Monoclinic Cu2MnSiS3Te from first principles

Cu2MnSiS3Te was built from Cu2ZnSiS3Te (Cm) by replacing Zn by Mn.

The geometry is from r2SCAN (500 eV cutoff) under symmetry constraints. Values from the hybrid HSE06 and PBEsol follow a separate relaxation.

Computing times, on virtual CPUs of a shared AMD EPYC server
Method | k-points | One run
r2SCAN | 7×7×7 | 3 min on 2 CPUs
PBEsol | 7×7×7 | 3.7 min on 1 CPU
r2SCAN+rVV10 | 7×7×7 | 1.7 min on 2 CPUs
HISS | 7×7×7 | 98 s on 16 CPUs
HSE06 | 7×7×7 | 95 s on 16 CPUs
PBEsol+DMFT (w2dynamics) | 6×6×6 | not given
One run is the wall time to compute the 8-atom cell from scratch, at fixed geometry with those k-points, plus any analysis of its bands, orbitals and charges, which differs between methods. DMFT's k-points and times are for primitive cells, which can have fewer atoms, and one run covers its bands and all the iterations of its loop.

Spin-orbit coupling is left out of the properties listed below, though the crystal holds Te. The formation energy's elemental references include antiferromagnetic fcc Mn and the S8 molecule. Bulk Cu2MnSiS3Te was computed with parallel spins. At its relaxed geometry under PBEsol, the lower of two antiparallel starts ends about 15 meV per magnetic atom lower, so the moment, gap and stability given are not the ground state's.

The crystal is monoclinic (Cm). Its primitive cell in extended XYZ format, in Å:
8
Lattice="3.9195 -3.8944 0.0252 3.9195 3.8944 0.0252 -3.8057 0 5.2891" pbc="T T T"
Si 5.801 0 2.525
S 4.096 0 3.838
S 1.939 2.154 1.205
S 1.939 -2.154 1.205
Cu 3.923 -2.151 0.038
Cu 3.923 2.151 0.038
Mn 2.178 0 2.339
Te -0.024 0 3.933

Mn has 3 S at 2.43 to 2.45 and 1 Te at 2.72 Å; Si has 3 S at 2.15 to 2.17 and 1 Te at 2.49 Å; Cu has 3 S at 2.30 to 2.31 and 1 Te at 2.57 Å.

Property | r2SCAN | HSE06 | PBEsol
Band gap (eV) | 0.95 | 2.04 | 0.14
Formation energy (eV/atom) | −0.576 | −0.626 | −0.367
Spin moment per atom (μB) | 0.62 | 0.62 | 0.62
Volume per atom (Å³) | 20.28 | 20.76 | 19.56
Harmonic-mean electron mass (m_e) | 1.381 | n/a | n/a

Dynamical mean-field theory (PBEsol+DMFT in w2dynamics; U = 6 eV and J = 0.76 eV on Mn d; a static U of 3 eV on S p and 2 eV on Te p) describes the paramagnet at 600 K. Such results depend on U and J, and a gap is typically 0.6 eV off. The paramagnet is an insulator, whose states are 4% Mn d just below the gap and 11% just above. It has a gap of about 1.8 eV and unscreened d moments of up to 4.8 μB.

At 0 K, r2SCAN finds no imaginary vibration at the zone centre.